Relaxed structures: Y2Sc3AlN6

One point defect at a time was put into Y2Sc3AlN6: N vacancy (site 3 of 6); Y vacancy (site 1 of 2); Al-on-Y antisite (site 2 of 2). The perfect cell has 24 atoms. Its lattice was held, and the atoms relaxed.

Y2Sc3AlN6 (Pm), relaxed in r2SCAN+D3(BJ):
{"group": "Pm", "cell": {"a": 5.598, "b": 3.221, "c": 7.88, "beta": 90.33}, "sites": [["Al", "1b", 0.3334, 0.5, 0.3281], ["N", "1a", 0.1769, 0, 0.1763], ["N", "1a", 0.4904, 0, 0.4753], ["N", "1a", 0.8344, 0, 0.8468], ["N", "1b", 0.0032, 0.5, 0.4822], ["N", "1b", 0.3329, 0.5, 0.8476], ["N", "1b", 0.6619, 0.5, 0.1701], ["Sc", "1a", 0.4985, 0, 0.0123], ["Sc", "1a", 0.8334, 0, 0.3252], ["Sc", "1b", 0.0037, 0.5, 0.01], ["Y", "1a", 0.1668, 0, 0.6633], ["Y", "1b", 0.6643, 0.5, 0.6628]]}

A neutral N vacancy (site 3 of 6) in Y2Sc3AlN6 (Pm), 24-atom cell, relaxed in r2SCAN:
23
Lattice="0 6.4607 0 5.6171 3.2304 0.0172 -0.0243 3.2304 -7.9084" pbc="T T T"
N 1.843 6.461 -6.704
N 4.662 8.086 -6.694
N 1.829 9.691 -6.679
N 4.662 11.296 -6.694
Y 0.924 4.838 -5.26
Y 0.924 8.084 -5.26
Y 3.666 9.691 -5.292
Y 3.725 6.461 -5.222
N 0.02 3.23 -3.802
N 2.739 4.843 -3.752
N 2.739 8.078 -3.752
Al 1.855 3.23 -2.611
Sc 4.658 4.884 -2.523
Al 1.999 6.461 -2.498
Sc 4.658 8.037 -2.523
N 0.993 1.603 -1.417
N 3.727 3.23 -1.356
N 0.993 4.858 -1.417
N 3.695 6.461 -1.361
Sc 2.792 1.639 -0.074
Sc 2.792 4.821 -0.074
Sc 0.012 6.461 -0.09
Sc 0.02 3.23 -0.044

A neutral N vacancy (site 3 of 6) in Y2Sc3AlN6 (Pm), 24-atom cell, relaxed in PBEsol:
23
Lattice="0 6.4255 0 5.5869 3.2127 0.0183 -0.0259 3.2127 -7.8551" pbc="T T T"
N 1.832 6.425 -6.66
N 4.636 8.042 -6.648
N 1.82 9.638 -6.63
N 4.636 11.235 -6.648
Y 3.647 9.638 -5.254
Y 0.917 4.812 -5.228
Y 3.703 6.425 -5.186
Y 0.917 8.039 -5.228
N 0.012 3.213 -3.778
N 2.728 4.815 -3.731
N 2.728 8.036 -3.731
Al 1.848 3.213 -2.591
Sc 4.632 4.86 -2.505
Al 1.975 6.425 -2.487
Sc 4.632 7.991 -2.505
N 0.983 1.594 -1.402
N 0.983 4.831 -1.402
N 3.71 3.213 -1.342
N 3.685 6.425 -1.344
Sc 2.779 4.796 -0.07
Sc 0.01 6.425 -0.091
Sc 2.779 8.055 -0.07
Sc 0.019 3.213 -0.047

A neutral N vacancy (site 3 of 6) in Y2Sc3AlN6 (Pm), 24-atom cell, relaxed in r2SCAN+D3(BJ):
23
Lattice="0 6.4419 0 5.5983 3.221 0.016 -0.0226 3.221 -7.8796" pbc="T T T"
N 1.838 6.442 -6.681
N 4.647 8.062 -6.671
N 1.823 9.663 -6.656
N 4.647 11.264 -6.671
Y 3.655 9.663 -5.27
Y 0.921 4.825 -5.24
Y 3.713 6.442 -5.203
Y 0.921 8.059 -5.24
N 0.022 3.221 -3.786
N 2.731 4.83 -3.737
N 2.731 8.054 -3.737
Al 1.852 3.221 -2.599
Sc 4.645 4.868 -2.516
Al 1.99 6.442 -2.49
Sc 4.645 8.015 -2.516
N 0.99 1.597 -1.413
N 3.712 3.221 -1.354
N 0.99 4.845 -1.413
N 3.684 6.442 -1.355
Sc 2.783 4.808 -0.074
Sc 0.012 6.442 -0.09
Sc 2.783 8.075 -0.074
Sc 0.019 3.221 -0.047

A neutral Y vacancy (site 1 of 2) in Y2Sc3AlN6 (Pm), 24-atom cell, relaxed in r2SCAN:
23
Lattice="0 6.4607 0 5.6171 3.2304 0.0172 -0.0243 3.2304 -7.9084" pbc="T T T"
N 1.91 6.534 -6.803
N 4.585 8.076 -6.762
N 1.91 9.618 -6.803
N 4.674 11.306 -6.651
Y 3.696 6.456 -5.227
Y 0.922 8.076 -5.244
Y 3.696 9.696 -5.227
N 2.74 8.076 -3.772
N 0.004 3.168 -3.712
N 2.761 4.846 -3.652
N 0.004 6.523 -3.712
Al 1.75 3.339 -2.709
Al 1.75 6.352 -2.709
Sc 4.702 8.076 -2.59
Sc 4.695 4.846 -2.521
N 0.995 4.846 -1.45
N 0.969 1.615 -1.326
N 3.779 3.215 -1.306
N 3.779 6.476 -1.306
Sc 2.807 4.846 -0.109
Sc 2.781 8.076 -0.066
Sc 0.051 0.039 -0.003
Sc 0.051 3.191 -0.003

A neutral Y vacancy (site 1 of 2) in Y2Sc3AlN6 (Pm), 24-atom cell, relaxed in PBEsol:
23
Lattice="0 6.4255 0 5.5869 3.2127 0.0183 -0.0259 3.2127 -7.8551" pbc="T T T"
N 1.895 6.496 -6.758
N 1.895 9.568 -6.758
N 4.555 8.032 -6.72
N 4.645 11.245 -6.61
Y 3.674 6.42 -5.188
Y 0.913 8.032 -5.21
Y 3.674 9.643 -5.188
N -0.005 3.149 -3.694
N -0.005 6.489 -3.694
N 2.726 8.032 -3.742
N 2.753 4.819 -3.634
Al 1.764 3.291 -2.67
Al 1.764 6.347 -2.67
Sc 4.691 8.032 -2.572
Sc 4.664 4.819 -2.509
N 0.982 4.819 -1.425
N 0.968 1.606 -1.323
N 3.747 3.195 -1.305
N 3.747 6.443 -1.305
Sc 2.791 4.819 -0.103
Sc 2.768 8.032 -0.061
Sc 0.047 0.037 -0.008
Sc 0.047 3.175 -0.008

A neutral Y vacancy (site 1 of 2) in Y2Sc3AlN6 (Pm), 24-atom cell, relaxed in r2SCAN+D3(BJ):
23
Lattice="0 6.4419 0 5.5983 3.221 0.016 -0.0226 3.221 -7.8796" pbc="T T T"
N 1.902 6.512 -6.777
N 1.902 9.593 -6.777
N 4.571 8.052 -6.739
N 4.658 11.273 -6.632
Y 3.685 6.437 -5.208
Y 0.92 8.052 -5.225
Y 3.685 9.668 -5.208
N 2.732 8.052 -3.754
N 0.008 3.16 -3.699
N 0.008 6.503 -3.699
N 2.752 4.831 -3.642
Al 1.757 3.318 -2.689
Al 1.757 6.345 -2.689
Sc 4.693 8.052 -2.584
Sc 4.679 4.831 -2.515
N 0.99 4.831 -1.438
N 0.968 1.61 -1.327
N 3.754 3.206 -1.311
N 3.754 6.457 -1.311
Sc 2.795 4.831 -0.109
Sc 2.771 8.052 -0.064
Sc 0.049 0.038 -0.005
Sc 0.049 3.183 -0.005

A neutral Al-on-Y antisite (site 2 of 2) in Y2Sc3AlN6 (Pm), 24-atom cell, relaxed in r2SCAN:
24
Lattice="0 6.4607 0 5.6171 3.2304 0.0172 -0.0243 3.2304 -7.9084" pbc="T T T"
N 4.65 8.03 -6.653
N 1.883 9.691 -6.679
N 4.65 11.352 -6.653
N 2.097 6.461 -6.522
Al 3.949 6.461 -5.674
Y 0.961 4.839 -5.2
Y 0.961 8.082 -5.2
Y 3.728 9.691 -5.204
N 5.147 6.461 -4.133
N 0.018 6.461 -3.795
N 2.625 4.745 -3.612
N 2.625 8.177 -3.612
Al 1.829 6.461 -2.669
Sc 4.587 4.911 -2.642
Sc 4.587 8.01 -2.642
Al 2.086 3.23 -2.421
N 0.968 1.659 -1.328
N 3.721 3.23 -1.299
N 0.968 4.801 -1.328
N 3.779 6.461 -1.296
Sc 0.062 6.461 -0.151
Sc 5.614 6.461 -0.103
Sc 2.832 4.849 -0.033
Sc 2.832 8.072 -0.033

A neutral Al-on-Y antisite (site 2 of 2) in Y2Sc3AlN6 (Pm), 24-atom cell, relaxed in PBEsol:
24
Lattice="0 6.4255 0 5.5869 3.2127 0.0183 -0.0259 3.2127 -7.8551" pbc="T T T"
N 4.618 7.987 -6.605
N 1.864 9.638 -6.64
N 4.618 11.289 -6.605
N 2.047 6.425 -6.505
Al 3.898 6.425 -5.591
Y 0.949 4.814 -5.17
Y 0.949 8.037 -5.17
Y 3.704 9.638 -5.165
N 5.152 6.425 -4.077
N 0.009 6.425 -3.777
N 2.63 4.736 -3.611
N 2.63 8.115 -3.611
Sc 4.58 4.878 -2.611
Al 1.838 6.425 -2.641
Sc 4.58 7.973 -2.611
Al 2.052 3.213 -2.417
N 0.963 1.648 -1.327
N 3.707 3.213 -1.292
N 0.963 4.777 -1.327
N 3.758 6.425 -1.286
Sc 0.004 3.213 -0.102
Sc 0.054 6.425 -0.138
Sc 2.816 4.823 -0.035
Sc 2.816 8.028 -0.035

A neutral Al-on-Y antisite (site 2 of 2) in Y2Sc3AlN6 (Pm), 24-atom cell, relaxed in r2SCAN+D3(BJ):
24
Lattice="0 6.4419 0 5.5983 3.221 0.016 -0.0226 3.221 -7.8796" pbc="T T T"
N 1.875 9.663 -6.659
N 4.634 8.006 -6.63
N 4.634 11.32 -6.63
N 2.083 6.442 -6.504
Al 3.93 6.442 -5.646
Y 0.958 4.825 -5.181
Y 0.958 8.059 -5.181
Y 3.715 9.663 -5.182
N 5.137 6.442 -4.114
N 0.02 6.442 -3.779
N 2.622 4.735 -3.604
N 2.622 8.149 -3.604
Al 1.834 6.442 -2.656
Sc 4.58 4.895 -2.63
Sc 4.58 7.989 -2.63
Al 2.074 3.221 -2.415
N 0.965 1.657 -1.328
N 3.71 3.221 -1.296
N 0.965 4.785 -1.328
N 3.76 6.442 -1.294
Sc 0.059 6.442 -0.148
Sc 5.597 6.442 -0.097
Sc 2.821 4.836 -0.035
Sc 2.821 8.048 -0.035
